Relaxed structures: Y3Ir7B2

One point defect at a time was put into Y3Ir7B2: B vacancy; Y vacancy (20-fold site); Ir vacancy (6-fold site). The perfect cell has 36 atoms. Its lattice was held, and the atoms relaxed.

Y3Ir7B2 (C2/m), relaxed in r2SCAN:
{"group": "C2/m", "cell": {"a": 9.329, "b": 5.386, "c": 8.114, "beta": 112.53}, "sites": [["B", "4i", 0.165, 0.5, 0.9947], ["Ir", "2d", 0, 0.5, 0.5], ["Ir", "4i", 0.069, 0.5, 0.2077], ["Ir", "8j", 0.1807, 0.2502, 0.7922], ["Y", "2a", 0, 0, 0], ["Y", "4i", 0.1435, 0, 0.4309]]}

Y3Ir7B2 (C2/m), relaxed in PBEsol:
{"group": "C2/m", "cell": {"a": 9.272, "b": 5.353, "c": 8.074, "beta": 112.51}, "sites": [["B", "4i", 0.1648, 0.5, 0.9941], ["Ir", "2d", 0, 0.5, 0.5], ["Ir", "4i", 0.0698, 0.5, 0.2089], ["Ir", "8j", 0.1805, 0.2497, 0.7909], ["Y", "2a", 0, 0, 0], ["Y", "4i", 0.1434, 0, 0.4304]]}

A neutral B vacancy in Y3Ir7B2 (C2/m), 36-atom cell, relaxed in r2SCAN:
35
Lattice="0 3.1096 -7.4946 0 -9.3287 0 -8.0789 4.6644 0" pbc="T T T"
B -5.398 -3.106 -7.468
B -8.066 1.558 -7.468
Y -5.35 3.083 -7.487
Y -0.036 3.083 -7.487
Ir -4.04 -3.881 -5.967
Ir -1.346 -3.881 -5.967
Ir -5.39 -1.548 -5.969
Ir -8.075 3.116 -5.969
Ir -6.728 0.777 -5.949
Ir -4.011 0.8 -5.881
Ir -1.375 0.8 -5.881
Ir -2.693 3.069 -5.86
Ir -6.737 5.441 -5.949
Y -2.693 -1.585 -4.352
Y -8.049 -1.539 -4.254
Y -5.416 3.125 -4.254
Ir -5.347 -3.091 -3.751
Ir -0.039 -3.091 -3.751
Ir -2.693 1.502 -3.695
Y -2.693 -4.715 -3.257
Y -5.381 0.021 -3.238
Y -0.005 0.021 -3.238
Ir -3.994 -2.313 -1.633
Ir -1.392 -2.313 -1.633
Ir -2.693 -0.053 -1.596
Ir -1.358 -7.012 -1.503
Ir -5.386 -4.647 -1.538
Ir 0 -4.647 -1.538
Ir -6.713 -2.332 -1.536
Ir -6.752 2.332 -1.536
Ir -4.027 2.317 -1.503
Y -2.693 -4.601 -0.031
B -5.269 -3.039 -0.03
B -0.117 -3.039 -0.03
B -2.693 1.405 -0.001

A neutral B vacancy in Y3Ir7B2 (C2/m), 36-atom cell, relaxed in PBEsol:
35
Lattice="0 3.0908 -7.4586 0 -9.2724 0 -8.0302 4.6362 0" pbc="T T T"
Y -5.328 3.072 -7.454
Y -0.025 3.072 -7.454
B -5.363 -3.09 -7.42
B -8.02 1.546 -7.42
Ir -4.014 -3.863 -5.923
Ir -1.34 -3.863 -5.923
Ir -5.355 -1.537 -5.923
Ir -6.685 0.772 -5.905
Ir -3.99 0.794 -5.868
Ir -1.363 0.794 -5.868
Ir -8.029 3.099 -5.923
Ir -6.699 5.409 -5.905
Ir -2.677 3.055 -5.848
Y -2.677 -1.564 -4.321
Y -8.011 -1.536 -4.242
Y -5.372 3.1 -4.242
Ir -5.311 -3.072 -3.727
Ir -0.042 -3.072 -3.727
Ir -2.677 1.494 -3.691
Y -2.677 -4.678 -3.231
Y -5.35 0.018 -3.218
Y -0.003 0.018 -3.218
Ir -3.97 -2.298 -1.613
Ir -1.383 -2.298 -1.613
Ir -2.677 -0.052 -1.589
Ir -1.346 -6.965 -1.515
Ir -5.355 -4.625 -1.54
Ir -6.679 -2.316 -1.541
Ir -8.029 0.011 -1.54
Ir -6.704 2.321 -1.541
Ir -4.008 2.308 -1.515
Y -2.677 -4.588 -0.026
B -5.256 -3.03 -0.035
B -0.098 -3.03 -0.035
B -2.677 1.417 -0.016

A neutral Y vacancy (20-fold site) in Y3Ir7B2 (C2/m), 36-atom cell, relaxed in r2SCAN:
{"group": "C2/m", "cell": {"a": 9.329, "b": 16.158, "c": 8.114, "beta": 112.53}, "sites": [["B", "4i", 0.1577, 0.5, 0.9915], ["B", "8j", 0.1672, 0.1674, 0.9953], ["Ir", "2d", 0, 0.5, 0.5], ["Ir", "4h", 0, 0.1648, 0.5], ["Ir", "4i", 0.0737, 0.5, 0.2177], ["Ir", "8j", 0.0672, 0.1682, 0.2017], ["Ir", "8j", 0.1793, 0.2496, 0.7869], ["Ir", "8j", 0.1813, 0.4165, 0.7983], ["Ir", "8j", 0.1865, 0.0835, 0.7987], ["Y", "4g", 0, 0.3324, 0], ["Y", "4i", 0.1179, 0, 0.3717], ["Y", "8j", 0.1476, 0.3366, 0.4322]]}

A neutral Y vacancy (20-fold site) in Y3Ir7B2 (C2/m), 36-atom cell, relaxed in PBEsol:
{"group": "C2/m", "cell": {"a": 9.272, "b": 16.06, "c": 8.074, "beta": 112.51}, "sites": [["B", "4i", 0.1574, 0.5, 0.9919], ["B", "8j", 0.1672, 0.1674, 0.9943], ["Ir", "2d", 0, 0.5, 0.5], ["Ir", "4h", 0, 0.1648, 0.5], ["Ir", "4i", 0.0741, 0.5, 0.2186], ["Ir", "8j", 0.0681, 0.1682, 0.2032], ["Ir", "8j", 0.1791, 0.2498, 0.7859], ["Ir", "8j", 0.1811, 0.4164, 0.797], ["Ir", "8j", 0.1851, 0.0833, 0.7961], ["Y", "4g", 0, 0.3329, 0], ["Y", "4i", 0.1209, 0, 0.3774], ["Y", "8j", 0.1468, 0.336, 0.4316]]}

A neutral Ir vacancy (6-fold site) in Y3Ir7B2 (C2/m), 36-atom cell, relaxed in r2SCAN:
{"group": "C2/m", "cell": {"a": 9.329, "b": 16.158, "c": 8.114, "beta": 112.53}, "sites": [["B", "4i", 0.1564, 0.5, 0.9966], ["B", "8j", 0.1702, 0.163, 0.001], ["Ir", "4h", 0, 0.1674, 0.5], ["Ir", "4i", 0.0731, 0.5, 0.2095], ["Ir", "8j", 0.068, 0.1662, 0.2058], ["Ir", "8j", 0.1762, 0.0822, 0.7855], ["Ir", "8j", 0.178, 0.4167, 0.7955], ["Ir", "8j", 0.1813, 0.2485, 0.7939], ["Y", "2a", 0, 0, 0], ["Y", "4g", 0, 0.3307, 0], ["Y", "4i", 0.143, 0, 0.4251], ["Y", "8j", 0.1433, 0.3327, 0.4282]]}

A neutral Ir vacancy (6-fold site) in Y3Ir7B2 (C2/m), 36-atom cell, relaxed in PBEsol:
{"group": "C2/m", "cell": {"a": 9.272, "b": 16.06, "c": 8.074, "beta": 112.51}, "sites": [["B", "4i", 0.1563, 0.5, 0.9968], ["B", "8j", 0.1703, 0.1627, 0], ["Ir", "4h", 0, 0.1673, 0.5], ["Ir", "4i", 0.0731, 0.5, 0.2113], ["Ir", "8j", 0.0684, 0.1666, 0.2067], ["Ir", "8j", 0.1764, 0.0821, 0.7849], ["Ir", "8j", 0.1779, 0.4167, 0.7938], ["Ir", "8j", 0.1816, 0.2487, 0.7925], ["Y", "2a", 0, 0, 0], ["Y", "4g", 0, 0.3312, 0], ["Y", "4i", 0.1428, 0, 0.4248], ["Y", "8j", 0.143, 0.3327, 0.4279]]}
